Trigonal YSc4GaN6 from first principles

This crystal was derived from YSc4InN6 (P3m1; itself made from ScN by substitution) by replacing In by Ga.

How was it computed?
Our DFT code relaxed the cell in HSE06, with our DFT code's soft PAW datasets, plane waves to 420 eV, Gaussian smearing of 0.02 eV, and energies, forces and stresses corrected to twice the k-points along each axis by r2SCAN's change. That geometry also served for G0W0@HSE06 (VASP). A copy was also relaxed with r2SCAN (our DFT code).

Computing times, on virtual CPUs of a shared AMD EPYC server
Method | k-points | One run
HSE06 (our DFT code) | 5×5×1 | 38 s on 1 CPU
r2SCAN (our DFT code) | 10×10×2 | 50 s on 1 CPU
r2SCAN+rVV10 (VASP) | 10×10×2 | not given
rMS-RPBEl (VASP) | 10×10×2 | not given
TPSSh (VASP) | 5×5×1 | not given
G0W0@HSE06 (VASP) | 4×4×1 | not given
evGW0@r2SCAN (VASP) | 4×4×1 | not given
One run is the wall time to compute the 12-atom cell from scratch, at fixed geometry with those k-points, plus any analysis of its bands, orbitals and charges, which differs between methods. Semilocal runs correct the energies, forces and stresses of HSE06 (our DFT code) and TPSSh (VASP) for a coarse k-mesh, and a single run's time leaves them out.

The G0W0@HSE06 gap is rough, as its basis and k-mesh aren't fully converged. The HSE06 k-mesh is coarse, which can put its gap about 0.05 eV off.

Where are the atoms?
The crystal is trigonal (P3m1). Its primitive cell in fractional coordinates:
a, b, c = 3.203, 3.203, 15.513 Å; α, β, γ = 90°, 90°, 120°
N 0.6667 0.3333 0.0804
N 0 0 0.2469
N 0.3333 0.6667 0.4134
N 0.6667 0.3333 0.5799
N 0 0 0.7654
N 0.3333 0.6667 0.9159
Sc 0 0 0.9963
Sc 0.3333 0.6667 0.1631
Sc 0.6667 0.3333 0.3296
Sc 0 0 0.496
Y 0.3333 0.6667 0.6735
Ga 0.6667 0.3333 0.8397

What does the calculation predict?
Method | Band gap (eV) | Formation energy (eV/atom) | Volume per atom (Å³) | Bulk modulus (GPa)
HSE06 | 1.24 | −1.667 | 11.48 | 210
G0W0@HSE06 | 1.37 | n/a | n/a | n/a
r2SCAN | 0.65 | −1.772 | 11.57 | 205

In HSE06 the gap is indirect. The self-consistent evGW0@r2SCAN in the program VASP gives a band gap of 1.26 eV. PBEsol in our DFT code disagrees on the band gap, giving 0.18 eV. All-electron PBEsol in the program FLEUR disagrees on the band gap, giving 0.20 eV.

What is known of its stability?
At 0 K, PBEsol in our DFT code finds no imaginary vibration at the zone centre.